Ti2TaCd (Fm-3m)

This crystal was built from Ti2TaSn (Fm-3m) by replacing Sn by Cd.

Our DFT code relaxed the cell in r2SCAN, with our DFT code's soft PAW datasets, plane waves to 500 eV, Gaussian smearing of 0.1 eV. A copy was also relaxed with PBEsol (our DFT code).

Computing times, on virtual CPUs of a shared AMD EPYC server
Method | k-points | One run
r2SCAN (our DFT code) | 10×10×10 | 16 s on 1 CPU
PBEsol (our DFT code) | 10×10×10 | 12 s on 1 CPU
LAK (VASP) | 10×10×10 | not given
MS-B86bl (VASP) | 10×10×10 | not given
HSE06 (our DFT code) | 8×8×8 | 22 s on 4 CPUs
HSE12 (our DFT code) | 8×8×8 | 22 s on 4 CPUs
PBEsol+DMFT (w2dynamics) | 16×16×16 | not given
One run is the wall time to compute the 4-atom cell from scratch, at fixed geometry with those k-points, plus any analysis of its bands, orbitals and charges, which differs between methods. DMFT's k-points and times are for primitive cells, which can have fewer atoms, and one run covers its bands and all the iterations of its loop.

The plasma energy is the unscreened one, from the bands' slopes on the Fermi surface, which was sampled on a fine grid of its own, and not on the k-mesh. It is not the plasmon's energy, which is shifted by transitions between bands. Among metals that have been measured, Drude fits to optical data mostly come within 10% of such values for simple and noble metals. They are up to about 40% lower for transition metals and their compounds, and lower still for strongly correlated ones. Spin-orbit coupling can matter with Ta: in tests on metals with 5d elements, it lowered the plasma energy by 5% typically and 17% at most. The resistivity is only the part that phonons cause in a perfect, ordered crystal, by the Boltzmann equation with harmonic phonons and no thermal expansion. ABINIT's is scaled to our DFT code's PBEsol plasma energy. In tests, half of 74 compounds measured 1.1 to 2 times r2SCAN's value, or 1.2 to 2.1 times PBEsol's, in part from their defects. A quarter measured more, carbides often several times as much, and a few about a third less than was computed. Spin-orbit coupling is left out, and can matter with Ta: in tests with Ta, W, Re, Ir and Pt, leaving it out put the resistivity 4 to 36% low. With a mean free path under about 3 nm a real metal's resistivity begins to saturate. That is left out, and may be why PBEsol puts titanium's and vanadium's about 25% high. Vanadium's is 60% high in r2SCAN, which makes its coupling too strong.

The crystal is cubic (Fm-3m). Its primitive cell in extended XYZ format, in Å:
4
Lattice="0 3.2781 3.2781 3.2781 0 3.2781 3.2781 3.2781 0" pbc="T T T"
Ti 1.639 1.639 1.639
Ti 4.917 4.917 4.917
Cd 3.278 3.278 3.278
Ta 0 0 0

At 0 K, r2SCAN finds no imaginary vibration in a supercell of 256 atoms. In r2SCAN it is unstable against its elements.

Property | Method and value
Formation energy (eV/atom) | r2SCAN gives 0.134, PBEsol gives 0.095
Volume per atom (Å³) | r2SCAN gives 17.61, PBEsol gives 17.13
Resistivity from phonons at 300 K (mean over directions), in μΩ cm | r2SCAN gives 51.6, PBEsol gives 43.9
Drude plasma energy (mean over directions), in eV | r2SCAN gives 3.93, PBEsol gives 3.82

It has no band gap in r2SCAN, and the states at the Fermi level are mainly Ti d and Ta d. It has none in HSE06 or HSE12 either. Dynamical mean-field theory (PBEsol+DMFT in w2dynamics; U = 3.7 eV and J = 0.57 eV on Ti d) describes the paramagnet at 600 K. Such results depend on U and J. The paramagnet is a Fermi liquid. It has a mass enhancement of 1.1 and no large unscreened d moment.